Relaxed structures: Si3N4

Hydrostatic pressure was applied to Si3N4. The atoms and the lattice relaxed at each pressure.

Si3N4 (P63/m), at 5 GPa, relaxed in PBEsol (VASP):
{"group": "P6_3/m", "cell": {"a": 7.575, "c": 2.893}, "sites": [["N", "2d", "1/3", "2/3", 0.75], ["N", "6h", 0.0284, 0.3297, 0.25], ["Si", "6h", 0.1727, 0.4064, 0.75]]}

Si3N4 (P63/m), at 10 GPa, relaxed in PBEsol (VASP):
{"group": "P6_3/m", "cell": {"a": 7.526, "c": 2.877}, "sites": [["N", "2d", "1/3", "2/3", 0.75], ["N", "6h", 0.0272, 0.3294, 0.25], ["Si", "6h", 0.1715, 0.4065, 0.75]]}

Si3N4 (P63/m), at 20 GPa, relaxed in PBEsol (VASP):
{"group": "P6_3/m", "cell": {"a": 7.438, "c": 2.848}, "sites": [["N", "2d", "1/3", "2/3", 0.75], ["N", "6h", 0.0249, 0.3287, 0.25], ["Si", "6h", 0.169, 0.4066, 0.75]]}
